Crystal record: GaAl5P3Sb3 (Pmm2)

The starting structure is that of AlSb (F-43m), with 1/2 of the Sb replaced by P and 1/6 of the Al replaced by Ga in one ordered arrangement.

Method
Structure relaxed by r2SCAN in the program VASP. Also run on that structure: the hybrid HSE06 (VASP). Relaxed separately: PBEsol (VASP).

Computing times, on virtual CPUs of a shared Intel Xeon server
Method | k-points | One run
r2SCAN (VASP) | 7×3×5 | 5 min on 1 CPU
PBEsol (VASP) | 7×3×5 | 2.5 min on 1 CPU
LAK (VASP) | 7×3×5 | 6.2 min on 1 CPU
TM (VASP) | 7×3×5 | 2.8 min on 2 CPUs
HSE06 (VASP) | 4×2×3 | 4.4 min on 12 CPUs
HSEsol (VASP) | 4×2×3 | 2.7 min on 12 CPUs
One run is the wall time to compute the 12-atom cell from scratch, at fixed geometry with those k-points, plus any analysis of its bands, orbitals and charges, which differs between methods.

Spin-orbit coupling is left out of the properties listed below, though the crystal holds Sb. The formation energy's elemental references include orthorhombic P. The hardness isn't simulated, but is estimated as 0.151 times the shear modulus, by Teter's empirical rule. In tests on known covalent crystals, that was typically within 20% of the measured hardness, and at times 50% off. It leaves out the hardening of real samples by alloying, dopants and other defects.

Structure
data_GaAl5P3Sb3
_symmetry_space_group_name_H-M 'Pmm2'
_symmetry_Int_Tables_number 25
_cell_length_a 4.108
_cell_length_b 12.418
_cell_length_c 5.769
_cell_angle_alpha 90
_cell_angle_beta 90
_cell_angle_gamma 90
loop_
_atom_site_label
_atom_site_fract_x
_atom_site_fract_y
_atom_site_fract_z
Al1 0 0.1462 0.0242
Al2 0.5 0 0.5214
Al3 0.5 0.3113 0.4721
P1 0 0 0.7549
P2 0.5 0.1484 0.2527
Ga1 0 0.5 0.9755
Sb1 0 0.3174 0.7508
Sb2 0.5 0.5 0.2487

Properties
Property | r2SCAN | HSE06 | PBEsol
Band gap (eV) | 0.41 | 0.74 | 0.04
Formation energy (eV/atom) | −0.434 | n/a | −0.290
Volume per atom (Å³) | 24.52 | n/a | 24.37
Bulk modulus (GPa) | 70 | n/a | 66
Vickers hardness estimate (GPa) | 6.3 | n/a | 5.5

In r2SCAN the gap is nearly direct; the valence edge is mainly Sb p; the conduction edge is mainly Al p and P s.

Stability
At 0 K, PBEsol finds no imaginary vibration at the zone centre.